Zn2MnFeF10 (P21/c)

The starting structure is that of CdMnF5 (P21/c), with the Mn on one of its sites replaced by Fe, and Cd replaced by Zn.

VASP relaxed the atoms and the lattice in PBE+U, with PBE PAW potentials (F, Mn_pv, Fe_pv, Zn), a 520 eV cutoff, Gaussian smearing of 0.05 eV, U = 3.9 eV on Mn d, U = 5.3 eV on Fe d and 3×4×3 k-points along the computed cell's own vectors. r2SCAN was run once at that geometry, with no U, from the same starting spins. The spins are collinear and spin–orbit coupling is left out, so no moment has an orbital part. An atom's moment is the part within a sphere round it, so the atoms' moments needn't add up to the cell's. In a test, such moments on V to Ni lay typically 0.2 to 0.4 μB from measured ordered moments. In a test, a search of spin orders like the one below ended with antiparallel spins for three in four known antiferromagnets, and with parallel ones for seven in eight ferromagnets.

Computing times, on virtual CPUs of a shared Intel Xeon server
Method | k-points | Work | Runs | Total CPU time
PBE+U (VASP) | 3×4×3 | 1 cell of 28 atoms, relaxed | 6 | 6.7 h
r2SCAN (VASP) | 3×4×3 | 1 cell of 28 atoms, fixed geometry | 1 | 3.9 h
A total includes any relaxation, mostly from another method's geometry, and further runs for band edges, spin states, other properties or references, whose cells and meshes can differ.

The PBE+U formation energy is against the pure elements, each relaxed by the same method but with no U on Mn or Fe. It includes the fitted corrections of Wang et al. (2021) that the Materials Project uses: −0.462 eV for each F, −1.668 eV for each Mn and −2.256 eV for each Fe. In a test on known compounds, such values lay typically 0.05 eV per atom from measured enthalpies, and over 0.18 in one case of ten. It doesn't show whether the crystal is stable against other compounds.

Property | Method and value
Net spin moment of the 28-atom cell | PBE+U gives 0.00 μB, r2SCAN gives 0.00 μB
Formation energy | PBE+U gives −2.640 eV/atom
Volume | PBE+U gives 13.20 Å³ per atom

In PBE+U the state given has antiparallel spins that cancel, and a gap at the computed k-points. Its spins started with sizes of 5 μB on Mn and 5 μB on Fe. The crystal was first relaxed from a start with parallel spins, and two other patterns of signs were then tried at that geometry. The lower lay 16 meV per atom of Fe or Mn below the first state, so it was relaxed in its turn and is the one given. The first had parallel spins, with a net moment of 18.00 μB for this cell. An order that wasn't tried may lie lower. The relaxation kept the symmetry of the atoms and their starting spins. Any distortions of under 0.02 Å were then averaged out.

The crystal is monoclinic (P21/c). Its 28-atom cell in POSCAR format:
Zn2MnFeF10
1.0
7.8206 0 0.0222
0 6.1404 0
-3.8268 0 7.6867
F Mn Fe Zn
20 2 2 4
Direct
0.0614 0.7004 0.0277
0.0614 0.7996 0.5277
0.7366 0.6276 0.4986
0.7366 0.8724 0.9986
0.4081 0.7031 0.9702
0.9386 0.2996 0.9723
0.4081 0.7969 0.4702
0.099 0.04 0.2408
0.6126 0.5424 0.7476
0.901 0.96 0.7592
0.5919 0.2031 0.5298
0.2634 0.3724 0.5014
0.099 0.46 0.7408
0.901 0.54 0.2592
0.3874 0.4576 0.2524
0.9386 0.2004 0.4723
0.2634 0.1276 0.0014
0.6126 0.9576 0.2476
0.5919 0.2969 0.0298
0.3874 0.0424 0.7524
0 0.5 0.5
0 0 0
0.5 0 0
0.5 0.5 0.5
0.7558 0.5277 0.0004
0.2442 0.0277 0.4996
0.7558 0.9723 0.5004
0.2442 0.4723 0.9996

Spin moments in μB, in the same order of atoms:
PBE+U: 0.00 0.00 −0.03 0.03 0.08 0.00 −0.08 0.00 −0.08 0.00 −0.08 −0.03 0.00 0.00 −0.08 0.00 0.03 0.08 0.08 0.08 3.84 −3.84 4.43 −4.43 0.00 0.00 0.00 0.00
r2SCAN: −0.01 0.01 −0.03 0.03 0.10 −0.01 −0.10 −0.02 −0.10 −0.02 −0.10 −0.03 0.02 0.02 −0.10 0.01 0.03 0.10 0.10 0.10 3.75 −3.75 4.28 −4.28 0.00 0.00 0.00 0.00